Computed properties of Sr2MgPbTe4 (P2/m)

Sr2MgPbTe4 was derived from Sr2CaPbTe4 (P2/m) by replacing Ca by Mg.

Structure relaxed by r2SCAN in our DFT code. Also run on that structure: G0W0@PBEsol (VASP). Relaxed separately: PBEsol (our DFT code).

Computing times, on virtual CPUs of a shared AMD EPYC server
Method | k-points | One run
r2SCAN (our DFT code) | 4×6×4 | 90 s on 1 CPU
PBEsol (our DFT code) | 4×6×4 | 47 s on 1 CPU
r2SCAN+rVV10 (VASP) | 4×6×4 | not given
HSE06 (our DFT code) | 2×3×2 | 52 s on 1 CPU
HISS+SOC (our DFT code) | 2×3×2 | 3.7 min on 2 CPUs
G0W0@PBEsol (VASP) | 2×4×2 | not given
evGW@r2SCAN (VASP) | 2×2×2 | not given
One run is the wall time to compute the 8-atom cell from scratch, at fixed geometry with those k-points, plus any analysis of its bands, orbitals and charges, which differs between methods.

The G0W0@PBEsol gap is rough, as its basis and k-mesh aren't fully converged. Spin-orbit coupling is left out of the properties listed below, though the crystal holds Pb and Te.

Property | Method and value
Band gap (eV) | r2SCAN gives 2.19, G0W0@PBEsol gives 2.51, PBEsol gives 1.69
Formation energy (eV/atom) | r2SCAN gives −1.345, PBEsol gives −1.126
Volume per atom (Å³) | r2SCAN gives 34.29, PBEsol gives 32.99
Mean static permittivity | r2SCAN gives 21.7, PBEsol gives 20.3
Bulk modulus (GPa) | PBEsol gives 41
Harmonic-mean electron mass (m_e) | r2SCAN gives 0.338, PBEsol gives 0.318

In r2SCAN the gap is indirect; the valence edge is mainly Te p. evGW@r2SCAN tends to overestimate gaps. The self-consistent evGW@r2SCAN in the program VASP gives a band gap of 2.91 eV.

At 0 K, r2SCAN finds no imaginary vibration at the zone centre.

data_Sr2MgPbTe4
_symmetry_space_group_name_H-M 'P2/m'
_symmetry_Int_Tables_number 10
_cell_length_a 7.947
_cell_length_b 4.587
_cell_length_c 7.975
_cell_angle_alpha 90
_cell_angle_beta 109.36
_cell_angle_gamma 90
loop_
_atom_site_label
_atom_site_fract_x
_atom_site_fract_y
_atom_site_fract_z
Mg1 0.5 0.5 0
Sr1 0 0 0
Sr2 0 0.5 0.5
Te1 0.7271 0 0.2307
Te2 0.2645 0.5 0.2418
Pb1 0.5 0 0.5